CuBiCl4 (R-3m)

CuBiCl4 was built from CuSbF4 (R-3m; itself made from HgF2 by substitution) by replacing Sb by Bi, then replacing F by Cl.

Method
The geometry is from r2SCAN (VASP, 520 eV cutoff) under symmetry constraints. Values from PBE (VASP) and the machine-learned potential PET-MAD-S 1.6 follow a separate relaxation.

Computing times, on virtual CPUs of a shared server
Method | k-points | One run
r2SCAN (VASP) | 6×6×6 | 3.7 min on 2 CPUs
PBE (VASP) | 6×6×6 | 2.8 min on 1 CPU
MS2 (VASP) | 6×6×6 | 5.1 min on 2 CPUs
PET-MAD-S 1.6 | n/a | under 1 s on 1 CPU
One run is the wall time to compute the 6-atom cell from scratch, at fixed geometry with those k-points, plus any analysis of its bands, orbitals and charges, which differs between methods.

The cell's proportions changed by 25% as it relaxed. A machine-learned potential finds that this structure, once disturbed, distorts and gains at least 172 meV per atom. Spin-orbit coupling is left out of the properties listed below, though the crystal holds Bi.

Structure
The crystal is trigonal (R-3m). Its primitive cell in JSON:
{"lattice_angstrom": [[-2.5983, 4.5004, 0.0], [2.5983, 4.5004, 0.0], [-2.5983, -1.5001, -6.1593]], "species": ["Cl", "Cl", "Cl", "Cl", "Cu", "Bi"], "fractional": [[0.1221, 0.7558, 0.6338], [0.3599, 0.2802, 0.9203], [0.6401, 0.7198, 0.0797], [0.8779, 0.2442, 0.3662], [0.0, 0.0, 0.0], [0.5, 0.0, 0.5]]}

Properties
Property | r2SCAN | PBE | PET-MAD-S 1.6
Band gap (eV) | 0.85 | 0.76 | n/a
Formation energy (eV/atom) | −0.725 | −0.597 | −0.737
Volume per atom (Å³) | 24.01 | 25.07 | 23.99
Harmonic-mean electron mass (m_e) | 0.951 | 1.010 | n/a

In r2SCAN the gap is indirect; the valence edge is mainly Cu d; the conduction edge is mainly Bi p and Cl p.

Stability
At 0 K, PET-MAD-S 1.6 finds it unstable against strain.